Al4SnGeSi2O14 (Cm)

Al4SnGeSi2O14 was modelled from In2GeSiO7 (Cm; itself made from In2Si2O7 by substitution) by replacing In by Al, then replacing 50% of the Ge by Sn in an ordered pattern.

The geometry is from PBE (our DFT code, 420 eV cutoff) under symmetry constraints. Single-point runs followed with the hybrid HSE06@PBE (GPAW). Values from the machine-learned potential MACE-MPA-0 follow a separate relaxation.

Computing times, on virtual CPUs of a shared Intel Xeon (Granite Rapids) server
Method | k-points | One run
PBE (our DFT code) | 4×4×4 | 2.3 min on 1 CPU
r2SCAN (our DFT code) | 4×4×4 | 70 s on 1 CPU
HSE06@PBE (GPAW) | 2×2×2 | not given
MACE-MPA-0 | n/a | 1.6 s on 1 CPU
One run is the wall time to compute the 22-atom cell from scratch, at fixed geometry with those k-points, plus any analysis of its bands, orbitals and charges, which differs between methods.

A machine-learned potential finds that this structure, once disturbed, distorts and gains at least 15 meV per atom.

Monoclinic, Cm (No. 8), with a = 10.108 Å, b = 7.832 Å, c = 6.472 Å, β = 107.2°
O 4b (0.1311, 0.329, 0.454), 4b (0.1161, 0.175, 0.930), 4b (0.4129, 0.296, 0.140), 4b (0.4058, 0.185, 0.622), 2a (0.8138, 0, 0.776), 2a (0.2858, 0, 0.264), 2a (0.8465, 0, 0.405), 2a (0.3280, 0, 0.881), 2a (0.5796, 0, 0.011), 2a (0.1006, 0, 0.507)
Si 2a (0.7175, 0, 0.526), 2a (0.2011, 0, 0.006)
Sn 2a (0.7828, 0, 0.060)
Ge 2a (0.2882, 0, 0.540)
Al 4b (0.4891, 0.302, 0.439), 4b (0.4730, 0.193, 0.927)

Method | Band gap (eV) | Formation energy (eV/atom) | Volume per atom (Å³)
PBE | 3.01 | −2.484 | 11.13
HSE06@PBE | 4.79 | n/a | n/a
MACE-MPA-0 | n/a | −2.683 | 11.15

In PBE the gap is nearly direct in this ordered cell; the valence edge is mainly O p.

At 0 K, PBE finds it unstable, with imaginary vibration at the zone centre (down to 53i cm⁻¹).